Relaxed structures: MgZnO2

In MgZnO2, one O atom in 18 (site 6 of 6) was replaced by N, F or Br. All runs used one cell of 36 atoms, in which the atoms and the lattice relaxed.

N substituting for O (site 6 of 6) in MgZnO2 (P3m1), 1 in 18, spin-polarized, relaxed in PBEsol (VASP):
{"group": "P31m", "cell": {"a": 5.65, "c": 15.435}, "sites": [["Mg", "1a", 0, 0, 0.3298], ["Mg", "1a", 0, 0, 0.9964], ["Mg", "2b", "1/3", "2/3", 0.3295], ["Mg", "2b", "1/3", "2/3", 0.9978], ["Mg", "3c", 0, 0.3329, 0.1633], ["N", "1a", 0, 0, 0.795], ["O", "1a", 0, 0, 0.1253], ["O", "1a", 0, 0, 0.4587], ["O", "2b", "1/3", "2/3", 0.1262], ["O", "2b", "1/3", "2/3", 0.4585], ["O", "2b", "1/3", "2/3", 0.7963], ["O", "3c", 0, 0.3331, 0.2918], ["O", "3c", 0, 0.3338, 0.6269], ["O", "3c", 0, 0.3352, 0.9625], ["Zn", "1a", 0, 0, 0.6687], ["Zn", "2b", "1/3", "2/3", 0.6667], ["Zn", "3c", 0, 0.3255, 0.8333], ["Zn", "3c", 0, 0.3333, 0.4981]]}

F substituting for O (site 6 of 6) in MgZnO2 (P3m1), 1 in 18, relaxed in PBEsol (VASP):
{"group": "P31m", "cell": {"a": 5.673, "c": 15.605}, "sites": [["F", "1a", 0, 0, 0.7963], ["Mg", "1a", 0, 0, 0.3316], ["Mg", "1a", 0, 0, 0.9994], ["Mg", "2b", "1/3", "2/3", 0.0014], ["Mg", "2b", "1/3", "2/3", 0.3299], ["Mg", "3c", 0, 0.3323, 0.1656], ["O", "1a", 0, 0, 0.1261], ["O", "1a", 0, 0, 0.4594], ["O", "2b", "1/3", "2/3", 0.1276], ["O", "2b", "1/3", "2/3", 0.4572], ["O", "2b", "1/3", "2/3", 0.7928], ["O", "3c", 0, 0.3324, 0.2921], ["O", "3c", 0, 0.3337, 0.9634], ["O", "3c", 0, 0.335, 0.6259], ["Zn", "1a", 0, 0, 0.6502], ["Zn", "2b", "1/3", "2/3", 0.6633], ["Zn", "3c", 0, 0.3363, 0.4966], ["Zn", "3c", 0, 0.3603, 0.8378]]}

Br substituting for O (site 6 of 6) in MgZnO2 (P3m1), 1 in 18, relaxed in PBEsol (VASP):
{"group": "P31m", "cell": {"a": 5.719, "c": 15.813}, "sites": [["Br", "1a", 0, 0, 0.789], ["Mg", "1a", 0, 0, 0.3345], ["Mg", "1a", 0, 0, 0], ["Mg", "2b", "1/3", "2/3", 0.0094], ["Mg", "2b", "1/3", "2/3", 0.3269], ["Mg", "3c", 0, 0.3286, 0.168], ["O", "1a", 0, 0, 0.126], ["O", "1a", 0, 0, 0.4622], ["O", "2b", "1/3", "2/3", 0.1335], ["O", "2b", "1/3", "2/3", 0.4521], ["O", "2b", "1/3", "2/3", 0.7918], ["O", "3c", 0, 0.3289, 0.2928], ["O", "3c", 0, 0.3409, 0.9696], ["O", "3c", 0, 0.3427, 0.6195], ["Zn", "1a", 0, 0, 0.6242], ["Zn", "2b", "1/3", "2/3", 0.661], ["Zn", "3c", 0, 0.346, 0.492], ["Zn", "3c", 0, 0.405, 0.8469]]}
